CaMgH4 (P21/m)

The starting structure is that of CaH2 (Pnma), with 1/2 of the Ca replaced by Mg in one ordered arrangement.

The geometry is from PBE (GPAW, 550 eV cutoff) under symmetry constraints. Single-point runs followed with the hybrid HSE06+D3(BJ) (VASP) and SCAN (VASP). Values from the machine-learned potential MACE-MPA-0 follow a separate relaxation.

Computing times, on virtual CPUs of a shared server
Method | k-points | One run
PBE (GPAW) | 4×6×4 | 86 s on 2 CPUs
SCAN (VASP) | 4×6×4 | not given
HSE06+D3(BJ) (VASP) | 2×4×2 | not given
MACE-MPA-0 | n/a | under 1 s on 1 CPU
One run is the wall time to compute the 12-atom cell from scratch, at fixed geometry with those k-points, plus any analysis of its bands, orbitals and charges, which differs between methods.

In PBE, the conduction edge lies off the points of symmetry and was only roughly located, which at times puts the electron mass 10% or more off.

The crystal is monoclinic, P21/m (No. 11), with a = 5.865 Å, b = 3.650 Å, c = 6.105 Å, β = 100.2°. Its sites are H 2e (0.166, 3/4, 0.579), 2e (0.669, 1/4, 0.043), 2e (0.357, 1/4, 0.338), 2e (0.046, 1/4, 0.871); Mg 2e (0.036, 1/4, 0.207); Ca 2e (0.397, 1/4, 0.736). Mg has 6 H at 1.91 to 2.21 Å.

At 0 K, PBE finds no imaginary vibration at the zone centre.

Property | Method and value
Band gap (eV) | PBE gives 2.36, HSE06+D3(BJ) gives 3.32, SCAN gives 2.80
Formation energy (eV/atom) | PBE gives −0.346, MACE-MPA-0 gives −0.424
Volume per atom (Å³) | PBE gives 10.72, MACE-MPA-0 gives 10.82
Bulk modulus (GPa) | PBE gives 41, MACE-MPA-0 gives 42
Harmonic-mean electron mass (m_e) | PBE gives 0.788, SCAN gives 0.785
Harmonic-mean hole mass (m_e) | PBE gives 1.05, SCAN gives 1.01

In PBE the gap is indirect; the valence edge is mainly H s; the conduction edge is mainly Ca d and Mg s. Local-orbital LDA in the program SIESTA disagrees on the formation energy, giving −0.597 eV/atom.